Computed properties of Li2TlP (Fm-3m)

Li2TlP was derived from Li2TlSb (Fm-3m) by replacing Sb by P.

VASP relaxed the cell in r2SCAN, with PBE PAW potentials (Li_sv, P, Tl_d), a 520 eV cutoff, Gaussian smearing of 0.02 eV. That geometry also served for mTASK (VASP). A copy was also relaxed with PBEsol (VASP) and the machine-learned potential MACE-MPA-0.

Computing times, on virtual CPUs of a shared AMD EPYC server
Method | k-points | One run
r2SCAN (VASP) | 8×8×8 | not given
r2SCAN (GPAW) | 8×8×8 | 67 s on 2 CPUs
PBEsol (VASP) | 8×8×8 | not given
mTASK (VASP) | 8×8×8 | not given
r2SCAN+D3(BJ) (GPAW) | 8×8×8 | 33 s on 2 CPUs
HSE06 (PySCF) | 4×4×4 | not given
r2SCANh (VASP) | 4×4×4 | not given
MACE-MPA-0 | n/a | under 1 s on 1 CPU
One run is the wall time to compute the 4-atom cell from scratch, at fixed geometry with those k-points, plus any analysis of its bands, orbitals and charges, which differs between methods. Semilocal runs correct the energies, forces and stresses of r2SCANh (VASP) for a coarse k-mesh, and a single run's time leaves them out.

A machine-learned potential finds that this structure, once disturbed, distorts and gains at least 50 meV per atom. Spin-orbit coupling is left out of the properties listed below, though the crystal holds Tl. The formation energy's elemental references include orthorhombic P. mTASK is a more strongly nonlocal form of the meta-GGA TASK, made for the gaps of low-dimensional materials. A review of the runs doubts the band gap from HSE06 (PySCF), as the k-points may have missed a band edge, or a crossing of bands.

Cubic, Fm-3m (No. 225), with a = 6.570 Å
Li 8c (1/4, 1/4, 1/4)
P 4b (0, 0, 1/2)
Tl 4a (0, 0, 0)

Property | Method and value
Band gap (eV) | r2SCAN gives 0.11, PBEsol gives 0.00, mTASK gives 0.74
Formation energy (eV/atom) | r2SCAN gives −0.382, PBEsol gives −0.342, MACE-MPA-0 gives −0.307
Volume per atom (Å³) | r2SCAN gives 17.72, PBEsol gives 17.20, MACE-MPA-0 gives 18.15
Bulk modulus (GPa) | PBEsol gives 45, MACE-MPA-0 gives 48
Harmonic-mean electron mass (m_e) | mTASK gives 0.095
Harmonic-mean hole mass (m_e) | mTASK gives 0.07
Shear modulus (GPa) | PBEsol gives 19, MACE-MPA-0 gives 6

The r2SCAN gap is so narrow that the bands may be crossed or inverted.

At 0 K, PBEsol finds a vibration that is very soft or unstable, though local-orbital PBEsol in the program SIESTA finds no imaginary vibration at the zone centre.